Magnetic moments of TmNiB2 (Pnma)

The starting structure is that of TmRuB2 (Pnma), with Ru replaced by Ni.

VASP relaxed the atoms and the lattice in PBE, with PBE PAW potentials (B, Ni_pv, Tm_3), a 520 eV cutoff, Gaussian smearing of 0.1 eV and 5×5×5 k-points along the computed cell's own vectors. The spins are collinear and spin–orbit coupling is left out, so no moment has an orbital part. An atom's moment is the part within a sphere round it, so the atoms' moments needn't add up to the cell's.

Computing times, on virtual CPUs of a shared Intel Xeon server
Method | k-points | Work | Runs | Total CPU time
PBE (VASP) | 5×5×5 | 1 cell of 16 atoms, relaxed | 6 | 67 min
A total includes any relaxation, mostly from another method's geometry, and further runs for band edges, spin states, other properties or references, whose cells and meshes can differ.

The 4f electrons of Tm are frozen in the core, as in Tm³⁺, so no computed moment includes theirs. By Hund's rules the free ion has 7 μB, from spin and orbit together, and a crystal's field can lower that. The PBE formation energy is against the pure elements, each relaxed by the same method, and has no fitted corrections. In a test on known compounds, such values lay typically 0.05 eV per atom from measured enthalpies, and over 0.18 in one case of ten. It doesn't show whether the crystal is stable against other compounds.

Net spin moment of the 16-atom cell, without the 4f electrons of Tm: PBE gives 0.00 μB
Formation energy: PBE gives −0.517 eV/atom
Volume: PBE gives 11.39 Å³ per atom

In PBE the state given has no atom with a moment of 0.1 μB or more, and no gap or one of under 0.1 eV. Its spins started with sizes of 1.5 μB on Ni. The crystal was first relaxed from a start with parallel spins, and two other patterns of signs were then tried at that geometry. Both ended with much the same moments as the first. An order that wasn't tried may lie lower. The relaxation kept the symmetry of the atoms and their starting spins. Any distortions of under 0.02 Å were then averaged out.

The crystal is orthorhombic, Pnma (No. 62), with a = 5.896 Å, b = 5.139 Å, c = 6.012 Å. These and the sites are of the conventional cell, and the computed one has 16 atoms.

Element | Site | Position | Spin moment in PBE, without the 4f electrons of Tm (μB)
B | 8d | 0.1287, 0.5850, 0.0414 | 0.00
Ni | 4c | 0.1865, 1/4, 0.8270 | 0.00
Tm | 4c | 0.0180, 1/4, 0.3381 | 0.00